SrAgI2Br (C2)

This crystal was modelled from BaAgI3 (C2/m) by replacing 33.3% of the I by Br in an ordered pattern, then replacing Ba by Sr.

How was it computed?
Structure relaxed by r2SCAN in our DFT code. Also run on that structure: G0W0@r2SCAN (VASP). Relaxed separately: PBEsol (our DFT code).

Computing times, on virtual CPUs of a shared AMD EPYC server
Method | k-points | One run
r2SCAN (our DFT code) | 3×3×6 | 1.8 min on 1 CPU
PBEsol (our DFT code) | 3×3×6 | 70 s on 1 CPU
r2SCAN+D3(BJ) (our DFT code) | 3×3×6 | 61 s on 1 CPU
DD-RSH-CAM (VASP) | 2×2×3 | not given
HSE06 (our DFT code) | 2×2×4 | 1.7 min on 2 CPUs
G0W0@r2SCAN (VASP) | 2×2×3 | not given
evGW0@r2SCAN (VASP) | 1×1×3 | not given
One run is the wall time to compute the 10-atom cell from scratch, at fixed geometry with those k-points, plus any analysis of its bands, orbitals and charges, which differs between methods. One run of DD-RSH-CAM (VASP) leaves out the run for its permittivity. Semilocal runs correct the energies, forces and stresses of HSE06 (our DFT code) for a coarse k-mesh, and a single run's time leaves them out.

The G0W0@r2SCAN gap is rough, as its basis and k-mesh aren't fully converged. Spin-orbit coupling is left out of the properties listed below, though the crystal holds I. The formation energy's elemental references include the Br2 molecule and the I2 molecule.

Where are the atoms?
The crystal is monoclinic (C2). Its primitive cell in POSCAR format:
SrAgI2Br
1.0
7.3748 -5.5158 0.0612
7.3748 5.5158 0.0612
-0.0194 0 4.495
Ag I Br Sr
2 4 2 2
Direct
0.8109 0.1891 0
0.1865 0.8135 0
0.1187 0.1103 0.7406
0.8897 0.8813 0.2594
0.8415 0.4587 0.2555
0.5413 0.1585 0.7445
0.2078 0.5429 0.738
0.4571 0.7922 0.262
0.2548 0.3082 0.2363
0.6918 0.7452 0.7637

What is known of its stability?
At 0 K, r2SCAN finds a vibration that is very soft or unstable, though the hybrid HSE06 in our DFT code finds no imaginary vibration at the zone centre.

What does the calculation predict?
Method | Band gap (eV) | Formation energy (eV/atom) | Volume per atom (Å³) | Bulk modulus (GPa)
r2SCAN | 3.12 | −1.499 | 36.57 | n/a
G0W0@r2SCAN | 4.34 | n/a | n/a | n/a
PBEsol | 2.56 | −1.331 | 34.57 | 23

In r2SCAN the gap is indirect; the valence edge is mainly I p and Ag d. The self-consistent evGW0@r2SCAN in the program VASP gives a band gap of 4.61 eV.